Magnetic moments of BaCo3Ru4O12 (Im-3)

The starting structure is that of SrCu3Ru4O12 (Im-3), with Cu replaced by Co, and Sr replaced by Ba.

Method
VASP relaxed the atoms and the lattice in PBE+U, with PBE PAW potentials (O, Co, Ru_pv, Ba_sv_GW), a 520 eV cutoff, Gaussian smearing of 0.05 eV, U = 3.32 eV on Co d and 4×4×4 k-points along the computed cell's own vectors. r2SCAN was run once at that geometry, with no U, from the same starting spins. The spins are collinear and spin–orbit coupling is left out, so no moment has an orbital part. An atom's moment is the part within a sphere round it, so the atoms' moments needn't add up to the cell's. In a test, such moments on V to Ni lay typically 0.2 to 0.4 μB from measured ordered moments. In a test, a search of spin orders like the one below ended with antiparallel spins for three in four known antiferromagnets, and with parallel ones for seven in eight ferromagnets.

Computing times, on virtual CPUs of a shared Intel Xeon server
Method | k-points | Work | Runs | Total CPU time
PBE+U (VASP) | 4×4×4 | 1 cell of 20 atoms, relaxed | 12 | 20 h
r2SCAN (VASP) | 4×4×4 | 1 cell of 20 atoms, fixed geometry | 1 | 9.2 h
A total includes any relaxation, mostly from another method's geometry, and further runs for band edges, spin states, other properties or references, whose cells and meshes can differ.

In a metal, r2SCAN tends to overstate moments. The PBE+U formation energy is against the pure elements, each relaxed by the same method but with no U on Co. It includes the fitted corrections of Wang et al. (2021) that the Materials Project uses: −0.687 eV for each O and −1.638 eV for each Co. In a test on known compounds, such values lay typically 0.05 eV per atom from measured enthalpies, and over 0.18 in one case of ten. It doesn't show whether the crystal is stable against other compounds.

Structure
The crystal is cubic (Im-3). Its 20-atom cell in POSCAR format:
BaCo3Ru4O12
1.0
-3.7909 3.7909 3.7909
3.7909 -3.7909 3.7909
3.7909 3.7909 -3.7909
O Co Ru Ba
12 3 4 1
Direct
0.8159 0.6844 0.5023
0.4948 0.1813 0.3139
0.8159 0.314 0.1319
0.18 0.314 0.496
0.6832 0.5024 0.8171
0.5011 0.8172 0.6844
0.1307 0.8172 0.3139
0.3127 0.4961 0.1812
0.6832 0.8665 0.1812
0.18 0.6844 0.8665
0.8652 0.1813 0.6844
0.3127 0.1319 0.8171
0.9979 0.4992 0.4992
0.4979 0.4992 0.9992
0.4979 0.9992 0.4992
0.4979 0.4992 0.4992
0.4979 0.9992 0.9992
0.9979 0.9992 0.4992
0.9979 0.4992 0.9992
0.9979 0.9992 0.9992

Spin moments in μB, in the same order of atoms:
PBE+U: −0.10 −0.10 −0.10 −0.10 −0.10 −0.10 −0.10 −0.10 −0.10 −0.10 −0.10 −0.10 2.46 2.46 2.46 −1.24 −1.24 −1.24 −1.24 0.00
r2SCAN: 0.13 0.13 0.13 0.13 0.13 0.13 0.13 0.13 0.13 0.13 0.13 0.13 1.69 1.69 1.69 0.99 0.99 0.99 0.99 0.00

Results
Net spin moment of the 20-atom cell: PBE+U gives 1.00 μB, r2SCAN gives 11.00 μB
Formation energy: PBE+U gives −1.549 eV/atom
Volume: PBE+U gives 10.90 Å³ per atom

In PBE+U the state given has antiparallel spins that don't cancel, and no gap or one of under 0.1 eV. Its spins started with sizes of 4 μB on Co and 2 μB on Ru. The crystal was first relaxed from a start with parallel spins, and two other patterns of signs were then tried at that geometry. The first state was taken further. The nearest other had antiparallel spins that don't cancel, with a net moment of 4.71 μB for this cell, and lay 21 meV per atom of Co or Ru above it. An order that wasn't tried may lie lower. While the symmetry was kept, the lowest of these states had partly filled d levels and no gap. So it was relaxed again with no symmetry, which lets the d orbitals fill otherwise. That lowered it by 8 meV per atom, and gave the structure and values here. The orders weren't compared again. Any distortions of under 0.02 Å were then averaged out. r2SCAN reached another spin state than PBE+U did.